Relaxed structures: CoNi3Si4

Films of CoNi3Si4 were cut with (010) or (110) faces. Each has the bulk's composition, and bare surfaces. Indices refer to the conventional cell of the ordered crystal (Pmc21). The in-plane lattice was held at the bulk's, and all atoms relaxed.

CoNi3Si4 (Pmc21), relaxed in r2SCAN (VASP):
{"group": "Pmc2_1", "cell": {"a": 6.495, "b": 5.658, "c": 5.133}, "sites": [["Co", "2a", 0, 0.4439, 0.5076], ["Ni", "2b", 0.5, 0.4395, 0.5068], ["Ni", "4c", 0.2491, 0.0589, 0.4939], ["Si", "2a", 0, 0.1795, 0.1827], ["Si", "2b", 0.5, 0.172, 0.1787], ["Si", "4c", 0.2451, 0.3315, 0.8182]]}

CoNi3Si4 (Pmc21), relaxed in PBEsol (VASP):
{"group": "Pmc2_1", "cell": {"a": 6.43, "b": 5.641, "c": 5.168}, "sites": [["Co", "2a", 0, 0.442, 0.5083], ["Ni", "2b", 0.5, 0.4377, 0.5076], ["Ni", "4c", 0.2486, 0.0602, 0.4933], ["Si", "2a", 0, 0.1797, 0.1834], ["Si", "2b", 0.5, 0.1714, 0.1798], ["Si", "4c", 0.2454, 0.3318, 0.8172]]}

The (010) surface of CoNi3Si4 (Pmc21), 11.3 Å film, relaxed in r2SCAN (VASP):
32
Lattice="5.1307 0 0 0 6.5003 0 0 0 23.6276" pbc="T T F"
Co 5.112 0 6.667
Ni 0.51 3.25 6.925
Si 1.636 1.312 7.124
Si 1.636 5.188 7.124
Si 3.486 3.25 7.754
Si 3.489 0 8.153
Ni 5.063 1.599 8.673
Ni 5.063 4.902 8.673
Ni 2.499 1.757 9.29
Ni 2.499 4.743 9.29
Si 0.947 0 9.989
Si 0.816 3.25 9.971
Si 4.154 1.596 10.849
Si 4.154 4.904 10.849
Co 2.566 0 11.499
Ni 2.545 3.25 11.474
Co 0 0 12.128
Ni 5.111 3.25 12.154
Si 1.589 1.596 12.779
Si 1.589 4.904 12.779
Si 3.513 0 13.639
Si 3.381 3.25 13.656
Ni 5.065 1.757 14.337
Ni 5.065 4.743 14.337
Ni 2.497 1.599 14.955
Ni 2.497 4.902 14.955
Si 0.924 0 15.475
Si 0.921 3.25 15.874
Si 4.202 1.312 16.503
Si 4.202 5.188 16.503
Ni 3.075 3.25 16.703
Co 2.547 0 16.961

The (010) surface of CoNi3Si4 (Pmc21), 11.3 Å film, relaxed in PBEsol (VASP):
32
Lattice="5.1681 0 0 0 6.4296 0 0 0 23.6276" pbc="T T F"
Co 0.022 0 6.678
Ni 0.363 3.215 6.826
Si 1.643 1.372 7.149
Si 1.643 5.058 7.149
Si 3.483 3.215 7.786
Si 3.528 0 8.125
Ni 5.104 1.597 8.677
Ni 5.104 4.833 8.677
Ni 2.527 1.721 9.316
Ni 2.527 4.709 9.316
Si 0.968 0 9.986
Si 0.85 3.215 9.983
Si 4.196 1.578 10.856
Si 4.196 4.852 10.856
Co 2.603 0 11.486
Ni 2.586 3.215 11.466
Co 0.019 0 12.141
Ni 0.002 3.215 12.161
Si 1.612 1.578 12.772
Si 1.612 4.852 12.772
Si 3.553 0 13.641
Si 3.434 3.215 13.644
Ni 5.111 1.721 14.312
Ni 5.111 4.709 14.312
Ni 2.52 1.597 14.951
Ni 2.52 4.833 14.951
Si 0.944 0 15.503
Si 0.899 3.215 15.841
Si 4.227 1.372 16.479
Si 4.227 5.058 16.479
Ni 2.947 3.215 16.801
Co 2.606 0 16.95

The (110) surface of CoNi3Si4 (Pmc21), 8.5 Å film, relaxed in r2SCAN (VASP):
32
Lattice="8.6171 0 0 0 5.1307 0 0 0 20.9528" pbc="T T F"
Ni 4.503 0.115 6.738
Si 2.911 3.777 6.653
Si 0.403 1.006 7.095
Ni 7.008 5.087 7.202
Si 5.461 3.361 7.406
Ni 7.523 2.549 7.623
Si 3.71 1.736 8.046
Co 1.615 2.628 8.084
Co 2.115 0.068 8.281
Si 0.04 4.215 8.599
Si 6.789 0.978 9.13
Ni 4.737 5.129 9.222
Ni 5.164 2.579 9.681
Si 3.031 3.586 9.676
Si 1.338 1.605 10.065
Ni 7.87 2.626 10.236
Ni 8.243 0.061 10.716
Si 6.158 4.17 10.888
Ni 2.332 0.013 11.272
Si 4.465 1.02 11.277
Ni 2.759 2.564 11.731
Si 0.707 3.544 11.822
Si 7.456 1.649 12.353
Co 5.381 2.633 12.672
Co 5.881 0.063 12.869
Si 3.786 4.301 12.907
Ni 8.59 5.115 13.33
Si 2.035 0.795 13.546
Ni 0.488 2.522 13.75
Si 7.093 3.572 13.858
Ni 2.993 2.681 14.215
Si 4.585 1.212 14.3

The (110) surface of CoNi3Si4 (Pmc21), 8.5 Å film, relaxed in PBEsol (VASP):
32
Lattice="8.5534 0 0 0 5.1681 0 0 0 20.9528" pbc="T T F"
Si 2.883 3.807 6.677
Ni 4.481 0.111 6.758
Si 0.412 1.006 7.096
Ni 6.955 5.127 7.204
Si 5.431 3.399 7.471
Ni 7.487 2.571 7.628
Si 3.682 1.738 8.056
Co 1.586 2.65 8.094
Co 2.11 0.069 8.303
Si 0.036 4.251 8.623
Si 6.731 0.995 9.126
Ni 4.688 5.159 9.231
Ni 5.122 2.594 9.708
Si 3.004 3.609 9.68
Si 1.322 1.607 10.06
Ni 7.811 2.65 10.225
Ni 8.182 0.066 10.728
Si 6.118 4.191 10.893
Ni 2.318 0.01 11.244
Si 4.437 1.025 11.273
Ni 2.753 2.575 11.721
Si 0.709 3.579 11.827
Si 7.405 1.667 12.329
Co 5.33 2.653 12.65
Co 5.855 0.066 12.859
Si 3.758 4.322 12.897
Ni 8.507 5.155 13.324
Si 2.01 0.815 13.482
Ni 0.485 2.543 13.749
Si 7.028 3.59 13.856
Ni 2.959 2.695 14.194
Si 4.557 1.223 14.276
